Relaxed structures: Co5Pt2Pd

In Co5Pt2Pd, one Co atom in 20 (next to 8 Co and 4 Pt) was replaced by Ni or Ga. All runs used one cell of 32 atoms, in which the atoms and the lattice relaxed.

Co5Pt2Pd (I4/mmm), spin-polarized, relaxed in r2SCAN:
{"group": "I4/mmm", "cell": {"a": 5.34, "c": 7.207}, "sites": [["Co", "2a", 0, 0, 0], ["Co", "8f", 0.25, 0.25, 0.25], ["Pd", "2b", 0, 0, 0.5], ["Pt", "4c", 0, 0.5, 0]]}

Ni substituting for Co (next to 8 Co and 4 Pt) in Co5Pt2Pd (I4/mmm), 1 in 20, spin-polarized, relaxed in r2SCAN:
{"group": "I4/mmm", "cell": {"a": 7.436, "c": 14.708}, "sites": [["Co", "2b", 0, 0, 0.5], ["Co", "4d", 0, 0.5, 0.25], ["Co", "16n", 0, 0.2508, 0.1262], ["Co", "16n", 0, 0.251, 0.3758], ["Ni", "2a", 0, 0, 0], ["Pd", "4c", 0, 0.5, 0], ["Pd", "4e", 0, 0, 0.2515], ["Pt", "8f", 0.25, 0.25, 0.25], ["Pt", "8h", 0.2459, 0.2459, 0]]}

Ga substituting for Co (next to 8 Co and 4 Pt) in Co5Pt2Pd (I4/mmm), 1 in 20, spin-polarized, relaxed in r2SCAN:
{"group": "I4/mmm", "cell": {"a": 7.427, "c": 14.877}, "sites": [["Co", "2b", 0, 0, 0.5], ["Co", "4d", 0, 0.5, 0.25], ["Co", "16n", 0, 0.2504, 0.375], ["Co", "16n", 0, 0.2618, 0.1287], ["Ga", "2a", 0, 0, 0], ["Pd", "4c", 0, 0.5, 0], ["Pd", "4e", 0, 0, 0.2487], ["Pt", "8f", 0.25, 0.25, 0.25], ["Pt", "8h", 0.2486, 0.2486, 0]]}
